Relaxed structures: SrCu2GeS4

One point defect at a time was put into SrCu2GeS4: S vacancy (site 2 of 2); S-on-Cu antisite; Sr interstitial. The perfect cell has 24 atoms. Its lattice was held, and the atoms relaxed.

SrCu2GeS4 (P3221), relaxed in r2SCAN+SOC (our DFT code):
{"group": "P3_221", "cell": {"a": 6.138, "c": 15.208}, "sites": [["Cu", "6c", 0.0753, 0.4237, 0.0782], ["Ge", "3a", 0, 0.2854, "1/3"], ["S", "6c", 0.0371, 0.5276, 0.448], ["S", "6c", 0.1022, 0.7674, 0.0022], ["Sr", "3b", 0, 0.4454, "5/6"]]}

SrCu2GeS4 (P3221), relaxed in LDA (SIESTA):
{"group": "P3_221", "cell": {"a": 6.057, "c": 14.987}, "sites": [["Cu", "6c", 0.0741, 0.4236, 0.0785], ["Ge", "3a", 0, 0.2879, "1/3"], ["S", "6c", 0.0316, 0.5349, 0.4495], ["S", "6c", 0.1073, 0.7674, 0.0026], ["Sr", "3b", 0, 0.4534, "5/6"]]}

A neutral S vacancy (site 2 of 2) in SrCu2GeS4 (P3221), 24-atom cell, relaxed in r2SCAN (our DFT code):
23
Lattice="6.1388 0 0 -3.0694 5.3163 0 0 0 15.204" pbc="T T T"
S 1.67 2.632 0.86
Cu 2.614 0.669 1.182
S 4.375 0.5 2.519
Ge 2.604 3.81 2.648
Cu -0.821 1.961 3.884
S 1.24 2.744 4.231
Sr 2.701 0.005 5.04
S 4.325 2.643 5.845
Cu 2.113 3.049 6.34
S 1.286 1.238 7.564
Ge 5.21 1.53 7.58
S 1.268 4.788 7.6
Cu -0.742 4.921 8.783
S -1.44 2.81 9.332
Sr 1.67 2.952 10.103
S 3.103 0.188 10.92
Cu 4.588 1.842 11.465
S 3.444 3.523 12.611
S 0.388 1.782 12.685
Ge -1.353 5.305 12.652
Cu 1.582 3.432 13.904
S 0.005 5.047 14.408
Sr -1.285 2.345 15.169

A neutral S vacancy (site 2 of 2) in SrCu2GeS4 (P3221), 24-atom cell, relaxed in PBEsol (our DFT code):
23
Lattice="6.0848 0 0 -3.0424 5.2696 0 0 0 15.0653" pbc="T T T"
S 1.646 2.574 0.86
Cu 2.602 0.633 1.189
S 4.362 0.485 2.496
Ge 2.616 3.736 2.644
Cu -0.886 2.009 3.831
S 1.199 2.702 4.196
Sr 2.693 0.025 4.988
S 4.263 2.686 5.775
Cu 2.073 3.02 6.278
S 1.289 1.234 7.5
Ge 5.154 1.541 7.501
S 1.24 4.743 7.513
Cu -0.72 4.89 8.708
S -1.451 2.82 9.262
Sr 1.649 2.917 10.007
S 3.117 0.179 10.804
Cu 4.55 1.842 11.354
S 3.408 3.468 12.506
Ge -1.321 5.249 12.538
S 0.385 1.777 12.559
Cu 1.567 3.364 13.787
S 0.043 4.985 14.296
Sr -1.273 2.312 15.023

A neutral S vacancy (site 2 of 2) in SrCu2GeS4 (P3221), 24-atom cell, relaxed in r2SCAN+SOC (our DFT code):
23
Lattice="6.1378 0 0 -3.0689 5.3154 0 0 0 15.2075" pbc="T T T"
S 1.67 2.632 0.86
Cu 2.614 0.669 1.182
S 4.374 0.501 2.52
Ge 2.603 3.81 2.649
Cu -0.821 1.96 3.885
S 1.24 2.744 4.232
Sr 2.7 0.005 5.041
S 4.325 2.642 5.846
Cu 2.113 3.049 6.341
S 1.286 1.238 7.566
Ge 5.209 1.53 7.582
S 1.267 4.786 7.602
Cu -0.742 4.92 8.785
S -1.439 2.809 9.334
Sr 1.67 2.952 10.105
S 3.102 0.188 10.923
Cu 4.587 1.842 11.467
S 3.443 3.522 12.614
S 0.388 1.783 12.688
Ge -1.353 5.305 12.655
Cu 1.582 3.431 13.908
S 0.005 5.046 14.411
Sr -1.285 2.345 15.173

A neutral S vacancy (site 2 of 2) in SrCu2GeS4 (P3221), 24-atom cell, relaxed in LDA (SIESTA):
23
Lattice="6.0569 0 0 -3.0285 5.2455 0 0 0 14.9868" pbc="T T T"
S 1.772 2.494 0.881
Cu 2.676 0.512 1.253
S 4.483 0.482 2.513
Ge 2.675 3.603 2.74
Cu -1.197 2.415 3.601
S 1.058 2.683 4.148
Sr 2.689 0.095 4.94
S 4.169 2.782 5.738
Cu 1.976 3.041 6.216
S 1.251 1.235 7.438
Ge 5.084 1.558 7.429
S 1.17 4.735 7.468
Cu -0.772 4.881 8.672
S -1.481 2.811 9.224
Sr 1.632 2.874 9.951
S 3.144 0.141 10.737
Cu 4.585 1.787 11.29
S 3.434 3.396 12.437
S 0.423 1.735 12.52
Ge -1.266 5.177 12.49
Cu 1.622 3.305 13.735
S 0.116 4.918 14.248
Sr -1.215 2.259 14.977

A neutral S-on-Cu antisite in SrCu2GeS4 (P3221), 24-atom cell, relaxed in r2SCAN (our DFT code):
24
Lattice="6.1388 0 0 -3.0694 5.3163 0 0 0 15.204" pbc="T T T"
S 1.566 2.543 0.709
Cu 1.863 0.64 1.888
S 4.149 0.577 2.319
Ge 2.106 3.969 2.326
S -1.83 3.907 2.411
S 0.567 1.379 3.73
S 1.507 3.083 4.37
Sr 2.721 0.004 5.135
S 4.467 2.579 5.843
Cu 2.399 3.096 6.584
S 1.367 1.276 7.586
Ge -0.858 1.556 7.595
S 1.371 4.797 7.682
Cu -0.7 4.924 8.765
S -1.397 2.824 9.345
Sr 1.66 2.957 10.126
S 3.078 0.214 10.898
Cu 4.544 1.866 11.458
S 3.368 3.558 12.571
Ge -1.38 5.312 12.622
S 0.335 1.782 12.659
Cu 1.407 3.539 13.756
S -0.113 5.1 14.402
Sr 4.635 2.313 15.096

A neutral S-on-Cu antisite in SrCu2GeS4 (P3221), 24-atom cell, relaxed in PBEsol (our DFT code):
24
Lattice="6.0848 0 0 -3.0424 5.2696 0 0 0 15.0653" pbc="T T T"
S 1.557 2.501 0.695
Cu 1.872 0.615 1.874
S 4.124 0.604 2.317
Ge 2.1 3.922 2.328
S -1.772 3.843 2.425
S 0.499 1.362 3.652
S 1.454 3.045 4.361
Sr 2.657 0.02 5.076
S 4.422 2.564 5.735
Cu 2.375 3.049 6.508
S 1.37 1.261 7.522
Ge -0.861 1.549 7.51
S 1.346 4.735 7.587
Cu -0.67 4.883 8.688
S -1.413 2.825 9.261
Sr 1.641 2.922 10.03
S 3.094 0.207 10.789
Cu 4.503 1.879 11.351
Ge 1.696 0 12.516
S 0.332 1.791 12.538
S 3.328 3.522 12.463
Cu 1.395 3.501 13.646
S -0.093 5.059 14.321
Sr 4.596 2.306 14.954

A neutral S-on-Cu antisite in SrCu2GeS4 (P3221), 24-atom cell, relaxed in r2SCAN+SOC (our DFT code):
24
Lattice="6.1378 0 0 -3.0689 5.3154 0 0 0 15.2075" pbc="T T T"
S 1.565 2.543 0.71
Cu 1.863 0.64 1.89
S 4.149 0.578 2.319
Ge 2.106 3.968 2.327
S -1.829 3.906 2.411
S 0.567 1.379 3.732
S 1.507 3.083 4.37
Sr 2.721 0.004 5.136
S 4.466 2.58 5.845
Cu 2.399 3.096 6.586
S 1.367 1.276 7.587
Ge -0.858 1.555 7.597
S 1.37 4.796 7.684
Cu -0.7 4.923 8.767
S -1.397 2.823 9.347
Sr 1.66 2.956 10.129
S 3.077 0.213 10.9
Cu 4.543 1.865 11.46
S 3.367 3.557 12.574
Ge -1.38 5.311 12.625
S 0.334 1.781 12.662
Cu 1.407 3.538 13.759
S -0.113 5.099 14.405
Sr 4.634 2.313 15.099

A neutral S-on-Cu antisite in SrCu2GeS4 (P3221), 24-atom cell, relaxed in LDA (SIESTA):
24
Lattice="6.0569 0 0 -3.0285 5.2455 0 0 0 14.9868" pbc="T T T"
S 1.547 2.492 0.683
Cu 1.887 0.578 1.817
S 4.133 0.631 2.327
Ge 2.119 3.904 2.322
S -1.71 3.782 2.45
S 0.472 1.352 3.616
S 1.446 3.025 4.348
Sr 2.635 0.013 5.042
S 4.415 2.533 5.644
Cu 2.395 3.036 6.48
S 1.374 1.253 7.473
Ge -0.865 1.539 7.456
S 1.328 4.698 7.547
Cu -0.677 4.865 8.655
S -1.453 2.823 9.201
Sr 1.61 2.882 9.975
S 3.104 0.185 10.745
Cu 4.484 1.876 11.286
S 3.296 3.51 12.388
Ge 1.681 0.012 12.465
S 0.319 1.813 12.485
Cu 1.382 3.526 13.582
S -0.116 5.059 14.307
Sr 4.565 2.315 14.874

A neutral Sr interstitial in SrCu2GeS4 (P3221), 24-atom cell, relaxed in r2SCAN (our DFT code):
25
Lattice="6.1388 0 0 -3.0694 5.3163 0 0 0 15.204" pbc="T T T"
S 1.626 1.67 0.336
Sr 0.907 3.983 1.575
Cu 2.277 1.334 2.473
S 4.585 1.111 2.656
S -1.738 4.508 2.67
Cu -0.761 2.794 3.897
S 1.523 2.866 4.147
Ge 2.782 5.061 4.165
Sr 2.799 0.143 5.272
S 4.443 2.706 5.955
Cu 2.223 3.027 6.409
S 1.356 1.204 7.589
Ge 5.287 1.452 7.577
S 1.359 4.709 7.644
Cu -0.717 4.803 8.693
S -1.42 2.708 9.287
Sr 1.711 2.81 10.083
S 0.101 5.285 10.775
Cu 4.637 1.586 11.285
S 0.42 1.424 12.419
S 3.507 3.235 12.445
Ge -1.278 5 12.48
Cu 1.621 2.978 13.66
S 0.168 4.614 14.12
Sr 4.669 1.887 14.794

A neutral Sr interstitial in SrCu2GeS4 (P3221), 24-atom cell, relaxed in PBEsol (our DFT code):
25
Lattice="6.0848 0 0 -3.0424 5.2696 0 0 0 15.0653" pbc="T T T"
S 1.494 1.573 0.312
Sr 1.039 3.934 1.55
Cu 2.236 1.245 2.403
S -1.715 4.398 2.539
S 4.515 1.08 2.691
Cu -0.734 2.778 3.835
S 1.521 2.773 4.093
Ge 2.811 4.957 4.138
Sr 2.807 0.15 5.203
S 4.421 2.744 5.884
Cu 2.21 3.001 6.322
S 1.376 1.206 7.516
Ge -0.837 1.455 7.498
S 1.352 4.654 7.565
Cu -0.69 4.767 8.605
S -1.434 2.715 9.209
Sr 1.676 2.779 10.009
S 0.104 5.248 10.675
Cu 4.565 1.611 11.187
S 0.374 1.45 12.327
S 3.453 3.213 12.366
Ge -1.274 4.988 12.401
Cu 1.57 2.954 13.555
S 0.203 4.633 14.035
Sr 4.59 1.952 14.732

A neutral Sr interstitial in SrCu2GeS4 (P3221), 24-atom cell, relaxed in r2SCAN+SOC (our DFT code):
25
Lattice="6.1378 0 0 -3.0689 5.3154 0 0 0 15.2075" pbc="T T T"
S 1.627 1.67 0.337
Sr 0.905 3.983 1.577
Cu 2.276 1.335 2.475
S 4.585 1.112 2.655
S -1.738 4.508 2.672
Cu -0.761 2.794 3.898
S 1.522 2.866 4.148
Ge 2.781 5.061 4.166
Sr 2.799 0.143 5.273
S 4.443 2.706 5.956
Cu 2.223 3.026 6.411
S 1.356 1.203 7.591
Ge 5.286 1.451 7.578
S 1.358 4.708 7.645
Cu -0.717 4.802 8.696
S -1.42 2.707 9.289
Sr 1.711 2.808 10.085
S 0.101 5.285 10.777
Cu 4.638 1.585 11.286
S 0.419 1.424 12.423
S 3.507 3.233 12.447
Ge -1.278 4.999 12.483
Cu 1.622 2.978 13.663
S 0.169 4.613 14.123
Sr 4.669 1.887 14.796

A neutral Sr interstitial in SrCu2GeS4 (P3221), 24-atom cell, relaxed in LDA (SIESTA):
25
Lattice="6.0569 0 0 -3.0285 5.2455 0 0 0 14.9868" pbc="T T T"
S 1.398 1.524 0.299
Sr 1.176 3.912 1.513
Cu 2.199 1.182 2.368
S -1.698 4.3 2.384
S 4.47 1.051 2.726
Cu -0.735 2.779 3.794
S 1.512 2.718 4.059
Ge 2.879 4.876 4.096
Sr 2.85 0.155 5.165
S 4.423 2.795 5.854
Cu 2.209 2.996 6.273
S 1.392 1.208 7.466
Ge -0.826 1.453 7.454
S 1.348 4.622 7.534
Cu -0.699 4.74 8.557
S -1.462 2.707 9.164
Sr 1.643 2.744 9.97
S 0.096 5.21 10.626
Cu 4.523 1.602 11.135
S 0.339 1.473 12.288
S 3.421 3.197 12.322
Ge -1.285 4.987 12.367
Cu 1.532 2.968 13.491
S 0.224 4.683 14.005
Sr 4.541 2.047 14.745
